Relaxed structures: VO2

Films of VO2 with (100) faces were cut to different thicknesses. Each has the bulk's composition, and bare surfaces. The in-plane lattice was held at the bulk's, and all atoms relaxed.

The (100) surface of VO2 (P42/mnm), 13.6 Å film, relaxed in LDA (VASP):
18
Lattice="4.5342 0 0 0 2.7225 0 0 0 26.1754" pbc="T T F"
O 3.974 1.361 6.436
V 4.429 0 7.491
O 1.029 1.361 8.209
O 3.218 0 8.73
V 2.199 1.361 9.713
O 1.244 0 10.562
O 3.524 1.361 11.015
V 4.454 0 11.966
O 0.868 1.361 12.862
O 3.135 0 13.313
V 2.187 1.361 14.209
O 1.257 0 15.16
O 3.511 1.361 15.614
V 4.466 0 16.462
O 0.951 1.361 17.445
O 3.296 0 17.966
V 2.162 1.361 18.685
O 1.707 0 19.739
